Relaxed structures: ZrSnS4

In a sheet of ZrSnS4, every Zr atom was replaced by Ti, Ge or Hf. Each began in the structure of ZrSnS4, and the atoms and the in-plane lattice relaxed within its symmetry.

A sheet of ZrSnS4, relaxed in optB88-vdW (CP2K):
6
Lattice="3.6866 0 0 0 6.4796 0 0 0 16.0558" pbc="T T F"
S 0 4.305 6.549
S 1.843 1.008 6.553
Zr 0 0 8.028
Sn 1.843 3.24 8.028
S 0 2.175 9.507
S 1.843 5.472 9.503

A sheet of TiSnS4, relaxed in PBEsol (GPAW):
6
Lattice="3.5065 0 0 0 6.1941 0 0 0 15.8654" pbc="T T F"
S 1.753 0.918 6.523
S 0 4.191 6.484
Ti 0 0 7.933
Sn 1.753 3.097 7.933
S 1.753 5.276 9.342
S 0 2.003 9.381

A sheet of TiSnS4, relaxed in optB88-vdW (CP2K):
6
Lattice="3.5664 0 0 0 6.3065 0 0 0 15.8654" pbc="T T F"
S 1.783 0.916 6.516
S 0 4.283 6.474
Ti 0 0 7.933
Sn 1.783 3.153 7.933
S 1.783 5.39 9.349
S 0 2.024 9.392

A sheet of GeSnS4, relaxed in optB88-vdW (CP2K):
6
Lattice="3.6002 0 0 0 6.2454 0 0 0 15.8225" pbc="T T F"
S 0 4.265 6.444
S 1.8 0.96 6.477
Ge 0 0 7.911
Sn 1.8 3.123 7.911
S 1.8 5.286 9.345
S 0 1.981 9.378

A sheet of HfSnS4, relaxed in optB88-vdW (CP2K):
6
Lattice="3.6603 0 0 0 6.4278 0 0 0 15.9253" pbc="T T F"
S 1.83 0.984 6.494
S 0 4.294 6.485
Hf 0 0 7.963
Sn 1.83 3.214 7.963
S 0 2.134 9.44
S 1.83 5.443 9.431

A sheet of TiSnS4, held on the lattice of ZrSnS4, relaxed in PBEsol (GPAW):
6
Lattice="3.627 0 0 0 6.3687 0 0 0 16.0558" pbc="T T F"
S 0 4.309 6.628
S 1.813 0.944 6.671
Ti 0 0 8.028
Sn 1.813 3.184 8.028
S 0 2.06 9.427
S 1.813 5.424 9.385

A sheet of TiSnS4, held on the lattice of ZrSnS4, relaxed in optB88-vdW (CP2K):
6
Lattice="3.6863 0 0 0 6.48 0 0 0 16.0558" pbc="T T F"
S 0 4.405 6.613
S 1.843 0.936 6.657
Ti 0 0 8.028
Sn 1.843 3.24 8.028
S 0 2.075 9.443
S 1.843 5.544 9.399
